Relaxed structures: Cd2SnO4

Films of Cd2SnO4 with (010) faces were cut to different thicknesses. Each has the bulk's composition, and bare surfaces. The in-plane lattice was held at the bulk's, and all atoms relaxed.

Cd2SnO4 (Pbam), relaxed in PBEsol (Quantum ESPRESSO):
{"group": "Pbam", "cell": {"a": 5.578, "b": 9.918, "c": 3.199}, "sites": [["Cd", "4h", 0.0609, 0.3237, 0.5], ["O", "4g", 0.1342, 0.8066, 0], ["O", "4h", 0.2367, 0.0391, 0.5], ["Sn", "2a", 0, 0, 0]]}

The (010) surface of Cd2SnO4 (Pbam), 5.0 Å film, relaxed in PBEsol (Quantum ESPRESSO):
7
Lattice="3.199 0 0 0 5.5779 0 0 0 16.8427" pbc="T T F"
O 0 3.859 6.665
Cd 1.6 5.231 6.871
O 1.6 1.582 7.753
Sn 0 2.789 8.421
O 1.6 3.996 9.09
Cd 1.6 0.347 9.972
O 0 1.719 10.178

The (010) surface of Cd2SnO4 (Pbam), 10.0 Å film, relaxed in PBEsol (Quantum ESPRESSO):
14
Lattice="3.199 0 0 0 5.5779 0 0 0 21.8197" pbc="T T F"
O 0 3.862 6.594
Cd 1.6 5.23 6.898
O 1.6 1.565 7.765
Sn 0 2.783 8.325
O 1.6 3.996 9.032
O 0 1.845 10.179
Cd 1.6 0.24 10.329
Cd 1.6 3.029 11.491
O 0 4.634 11.641
O 1.6 1.207 12.788
Sn 0 5.572 13.494
O 1.6 4.354 14.055
Cd 1.6 2.441 14.921
O 0 1.073 15.226

The (010) surface of Cd2SnO4 (Pbam), 14.9 Å film, relaxed in PBEsol (Quantum ESPRESSO):
21
Lattice="3.199 0 0 0 5.5779 0 0 0 26.7968" pbc="T T F"
O 0 3.854 6.58
Cd 1.6 5.235 6.88
O 1.6 1.548 7.841
Sn 0 2.819 8.348
O 1.6 4.04 8.99
Cd 1.6 0.315 10.233
O 0 1.937 10.231
O 0 4.747 11.52
Cd 1.6 3.088 11.583
O 1.6 1.296 12.928
Sn 0 0 13.398
O 1.6 4.282 13.869
Cd 1.6 2.49 15.214
O 0 0.831 15.277
O 0 3.64 16.565
Cd 1.6 5.263 16.563
O 1.6 1.538 17.807
Sn 0 2.759 18.448
O 1.6 4.03 18.956
Cd 1.6 0.343 19.917
O 0 1.724 20.216
